Au7CdAg2 (C2/m)

This crystal was derived from Au7Ag3 (C2/m) by replacing 33.3% of the Ag by Cd in an ordered pattern.

Method
r2SCAN: meta-GGA DFT (VASP), gave the structure
PBEsol: plane-wave DFT (VASP), relaxed for itself
PET-MAD-S 1.6: machine-learned potential, relaxed for itself

Computing times, on virtual CPUs of a shared Intel Xeon server
Method | k-points | One run
r2SCAN (VASP) | 7×5×7 | not given
r2SCAN (GPAW) | 7×5×7 | 6.3 min on 8 CPUs
PBEsol (VASP) | 7×5×7 | not given
r2SCAN+rVV10 (VASP) | 7×5×7 | not given
PET-MAD-S 1.6 | n/a | under 1 s on 1 CPU
One run is the wall time to compute the 10-atom cell from scratch, at fixed geometry with those k-points, plus any analysis of its bands, orbitals and charges, which differs between methods.

The density of states is a broadened average over interpolated bands, and can be 20% or more from the value at the Fermi level itself.

Properties
Property | Method and value
Formation energy (eV/atom) | r2SCAN gives −0.102, PBEsol gives −0.086, PET-MAD-S 1.6 gives −0.084
Volume per atom (Å³) | r2SCAN gives 17.71, PBEsol gives 17.10, PET-MAD-S 1.6 gives 17.90
Bulk modulus (GPa) | PET-MAD-S 1.6 gives 106
Density of states within 0.4 eV of E_F (states/eV per atom) | r2SCAN gives 0.26, PBEsol gives 0.26

It has no band gap in r2SCAN.

Stability
At 0 K, PET-MAD-S 1.6 finds no imaginary vibration in a supercell of 40 atoms. Its r2SCAN energy of mixing from Au7Ag3 and Au7Cd3 in the C2/m structure is −7 meV/atom.

Structure
Monoclinic, C2/m (No. 12), with a = 14.875 Å, b = 4.131 Å, c = 5.883 Å, β = 101.6°
Cd 2a (0, 0, 0)
Ag 4i (0.2012, 0, 0.600)
Au 2c (0, 0, 1/2), 4i (0.2001, 0, 0.100), 4i (0.3992, 0, 0.203), 4i (0.6010, 0, 0.301)